Relaxed structures: Ru

In pure Ru, one Ru atom in 36 was replaced by Be or Er. All runs used one cell of 36 atoms, in which the atoms and the lattice relaxed.

Be substituting for Ru in Ru (P63/mmc), 1 in 36, relaxed in r2SCAN (our DFT code):
{"group": "P-6m2", "cell": {"a": 8.089, "c": 8.52}, "sites": [["Be", "1a", 0, 0, 0], ["Ru", "1b", 0, 0, 0.5], ["Ru", "1c", "1/3", "2/3", 0], ["Ru", "1d", "1/3", "2/3", 0.5], ["Ru", "1e", "2/3", "1/3", 0], ["Ru", "1f", "2/3", "1/3", 0.5], ["Ru", "6l", 0.3354, 0.001, 0], ["Ru", "6m", 0.0009, 0.3342, 0.5], ["Ru", "6n", 0.1097, 0.2195, 0.2501], ["Ru", "6n", 0.111, 0.5555, 0.2495], ["Ru", "6n", 0.4441, 0.222, 0.2513]]}

Be substituting for Ru in Ru (P63/mmc), 1 in 36, relaxed in PBEsol (our DFT code):
{"group": "P-6m2", "cell": {"a": 8.052, "c": 8.49}, "sites": [["Be", "1a", 0, 0, 0], ["Ru", "1b", 0, 0, 0.5], ["Ru", "1c", "1/3", "2/3", 0], ["Ru", "1d", "1/3", "2/3", 0.5], ["Ru", "1e", "2/3", "1/3", 0], ["Ru", "1f", "2/3", "1/3", 0.5], ["Ru", "6l", 0.3352, 0.0009, 0], ["Ru", "6m", 0.0008, 0.3341, 0.5], ["Ru", "6n", 0.1098, 0.2196, 0.2501], ["Ru", "6n", 0.111, 0.5555, 0.2495], ["Ru", "6n", 0.444, 0.222, 0.2512]]}

Be substituting for Ru in Ru (P63/mmc), 1 in 36, relaxed in N12 (VASP):
{"group": "P-6m2", "cell": {"a": 8.071, "c": 8.503}, "sites": [["Be", "1a", 0, 0, 0], ["Ru", "1b", 0, 0, 0.5], ["Ru", "1c", "1/3", "2/3", 0], ["Ru", "1d", "1/3", "2/3", 0.5], ["Ru", "1e", "2/3", "1/3", 0], ["Ru", "1f", "2/3", "1/3", 0.5], ["Ru", "6l", 0.335, 0.001, 0], ["Ru", "6m", 0.0008, 0.3342, 0.5], ["Ru", "6n", 0.1099, 0.2197, 0.2504], ["Ru", "6n", 0.111, 0.5555, 0.2494], ["Ru", "6n", 0.4439, 0.222, 0.2512]]}

Be substituting for Ru in Ru (P63/mmc), 1 in 36, relaxed in r2SCAN+rVV10 (our DFT code):
{"group": "P-6m2", "cell": {"a": 8.067, "c": 8.5}, "sites": [["Be", "1a", 0, 0, 0], ["Ru", "1b", 0, 0, 0.5], ["Ru", "1c", "1/3", "2/3", 0], ["Ru", "1d", "1/3", "2/3", 0.5], ["Ru", "1e", "2/3", "1/3", 0], ["Ru", "1f", "2/3", "1/3", 0.5], ["Ru", "6l", 0.3351, 0.001, 0], ["Ru", "6m", 0.001, 0.3341, 0.5], ["Ru", "6n", 0.1097, 0.2195, 0.25], ["Ru", "6n", 0.111, 0.5555, 0.2495], ["Ru", "6n", 0.4442, 0.2221, 0.2514]]}

Be substituting for Ru in Ru (P63/mmc), 1 in 36, relaxed in HSE06 (our DFT code):
{"group": "P-6m2", "cell": {"a": 8.034, "c": 8.451}, "sites": [["Be", "1a", 0, 0, 0], ["Ru", "1b", 0, 0, 0.5], ["Ru", "1c", "1/3", "2/3", 0], ["Ru", "1d", "1/3", "2/3", 0.5], ["Ru", "1e", "2/3", "1/3", 0], ["Ru", "1f", "2/3", "1/3", 0.5], ["Ru", "6l", 0.336, 0.001, 0], ["Ru", "6m", 0.0009, 0.3345, 0.5], ["Ru", "6n", 0.1098, 0.2195, 0.2508], ["Ru", "6n", 0.1109, 0.5554, 0.2496], ["Ru", "6n", 0.4439, 0.222, 0.2516]]}
